Relaxed structures: NbMoSe4

In NbMoSe4, every Se atom was replaced by S or Te. Each began in the structure of NbMoSe4, and the atoms and the lattice relaxed within its symmetry.

NbMoSe4 (P-6m2), relaxed in rVV10:
{"group": "P-6m2", "cell": {"a": 3.441, "c": 12.821}, "sites": [["Mo", "1a", 0, 0, 0], ["Nb", "1b", 0, 0, 0.5], ["Se", "2h", "1/3", "2/3", 0.3663], ["Se", "2i", "2/3", "1/3", 0.129]]}

NbMoS4 (P-6m2), relaxed in rVV10:
{"group": "P-6m2", "cell": {"a": 3.302, "c": 12.09}, "sites": [["Mo", "1a", 0, 0, 0], ["Nb", "1b", 0, 0, 0.5], ["S", "2h", "1/3", "2/3", 0.3679], ["S", "2i", "2/3", "1/3", 0.1278]]}

NbMoTe4 (P-6m2), relaxed in rVV10:
{"group": "P-6m2", "cell": {"a": 3.691, "c": 13.815}, "sites": [["Mo", "1a", 0, 0, 0], ["Nb", "1b", 0, 0, 0.5], ["Te", "2h", "1/3", "2/3", 0.3653], ["Te", "2i", "2/3", "1/3", 0.1291]]}

NbMoS4 (P-6m2), held on the lattice of NbMoSe4, relaxed in rVV10:
{"group": "P-6m2", "cell": {"a": 3.441, "c": 12.822}, "sites": [["Mo", "1a", 0, 0, 0], ["Nb", "1b", 0, 0, 0.5], ["S", "2h", "1/3", "2/3", 0.3782], ["S", "2i", "2/3", "1/3", 0.1182]]}
